Relaxed structures: Zn2ZrF8

Films of Zn2ZrF8 were cut with (001), (100) or (110) faces. Each has the bulk's composition, and bare surfaces. Indices refer to the conventional cell of the ordered crystal (C2/m). The in-plane lattice was held at the bulk's, and all atoms relaxed.

The (100) surface of Zn2ZrF8 (C2/m), 9.4 Å film, relaxed in HSE06 (VASP):
22
Lattice="4.3142 0 0 0 7.0249 0 0 0 20.968" pbc="T T F"
F 0.815 1.913 6.772
F 0.815 5.112 6.772
Zn 1.188 0 7.101
F 3.227 0 7.227
F 2.781 3.512 7.302
Zr 0.327 3.512 8.016
F 1.354 0 9.062
F 3.823 1.977 9.099
F 3.823 5.048 9.099
Zn 3.412 0 9.326
F 1.499 3.512 9.663
F 3.467 0 11.305
Zn 1.554 3.512 11.642
F 1.143 1.536 11.869
F 3.613 3.512 11.906
F 1.143 5.489 11.869
Zr 0.325 0 12.952
F 2.185 0 13.666
F 1.74 3.512 13.741
Zn 3.779 3.512 13.867
F 4.152 1.6 14.196
F 4.152 5.425 14.196

The (100) surface of Zn2ZrF8 (C2/m), 9.4 Å film, relaxed in PBEsol (GPAW):
22
Lattice="4.269 0 0 0 6.9733 0 0 0 20.968" pbc="T T F"
F 0.824 1.893 6.785
F 0.824 5.08 6.785
Zn 1.156 0 7.149
F 3.202 0 7.25
F 2.764 3.487 7.336
Zr 0.36 3.487 8.038
F 1.348 0 9.101
F 3.806 1.966 9.12
F 3.806 5.007 9.12
Zn 3.404 0 9.324
F 1.522 3.487 9.678
F 3.392 0 11.29
Zn 1.511 3.487 11.644
F 1.109 1.52 11.848
F 1.109 5.453 11.848
F 3.566 3.487 11.867
Zr 0.286 0 12.93
F 2.151 0 13.632
F 1.712 3.487 13.718
Zn 3.758 3.487 13.819
F 4.091 1.594 14.183
F 4.091 5.38 14.183

The (100) surface of Zn2ZrF8 (C2/m), 9.4 Å film, relaxed in r2SCAN (VASP):
22
Lattice="4.2678 0 0 0 6.9928 0 0 0 20.968" pbc="T T F"
F 0.778 1.896 6.759
F 0.778 5.097 6.759
Zn 1.121 0 7.1
F 3.169 0 7.219
F 2.704 3.496 7.368
Zr 0.364 3.496 8.04
F 1.32 0 9.06
F 3.788 1.963 9.116
F 3.788 5.03 9.116
Zn 3.366 0 9.301
F 1.51 3.496 9.703
F 3.403 0 11.265
Zn 1.547 3.496 11.667
F 1.125 1.533 11.852
F 3.593 3.496 11.908
F 1.125 5.46 11.852
Zr 0.281 0 12.928
F 2.209 0 13.6
F 1.744 3.496 13.749
Zn 3.792 3.496 13.868
F 4.135 1.601 14.209
F 4.135 5.392 14.209

The (110) surface of Zn2ZrF8 (C2/m), 11.2 Å film, relaxed in HSE06 (VASP):
22
Lattice="4.3139 -0.0083 0 -0.2289 5.8979 0 0 0 23.1197" pbc="T T F"
F 0.941 1.233 6.226
Zn 2.613 1.216 6.929
F 1.186 4.084 7.117
F 3.217 5.582 7.727
F 3.316 2.653 7.995
Zr 0.092 4.251 8.678
F 1.272 0.02 9.328
F 1.15 2.861 9.706
F 3.326 4.347 10.419
Zn 1.33 1.332 10.946
F 3.427 1.125 11.059
F 1.091 5.546 12.061
Zn 3.188 5.339 12.174
F 1.192 2.324 12.701
F 3.368 3.81 13.413
F 3.475 0.753 13.791
Zr 0.113 2.428 14.441
F 1.202 4.018 15.125
F 1.301 1.088 15.392
F 3.332 2.587 16.003
Zn 1.905 5.455 16.191
F 3.577 5.438 16.893

The (110) surface of Zn2ZrF8 (C2/m), 11.2 Å film, relaxed in PBEsol (GPAW):
22
Lattice="4.269 0.0003 0 -0.2147 5.8485 0 0 0 23.1197" pbc="T T F"
F 0.862 1.188 6.306
Zn 2.469 1.194 7.089
F 1.198 3.96 7.163
F 3.173 5.488 7.729
F 3.299 2.575 8.104
Zr 0.105 4.2 8.7
F 1.268 0.05 9.293
F 1.175 2.854 9.757
F 3.299 4.334 10.431
Zn 1.301 1.308 10.948
F 3.396 1.141 11.069
F 1.088 5.484 12.051
Zn 3.184 5.317 12.171
F 1.185 2.29 12.689
F 3.31 3.771 13.363
F 3.432 0.726 13.827
Zr 0.111 2.424 14.42
F 1.186 4.049 15.015
F 1.311 1.136 15.391
F 3.287 2.665 15.956
Zn 2.016 5.43 16.03
F 3.623 5.436 16.814

The (110) surface of Zn2ZrF8 (C2/m), 11.2 Å film, relaxed in r2SCAN (VASP):
22
Lattice="4.2678 -0.0397 0 -0.2694 5.842 0 0 0 23.1197" pbc="T T F"
F 0.759 1.149 6.421
Zn 2.437 1.134 7.107
F 1.075 3.937 7.075
F 3.039 5.405 7.768
F 3.198 2.542 8.143
Zr 0.068 4.195 8.689
F 1.249 0.093 9.275
F 1.127 2.856 9.77
F 3.232 4.307 10.421
Zn 1.311 1.31 10.952
F 3.393 1.117 11.084
F 1.028 5.455 12.036
Zn 3.111 5.262 12.168
F 1.189 2.266 12.699
F 3.294 3.717 13.349
F 3.442 0.638 13.845
Zr 0.085 2.417 14.43
F 1.223 4.031 14.977
F 1.382 1.167 15.352
F 3.346 2.636 16.045
Zn 1.985 5.439 16.013
F 3.662 5.424 16.699
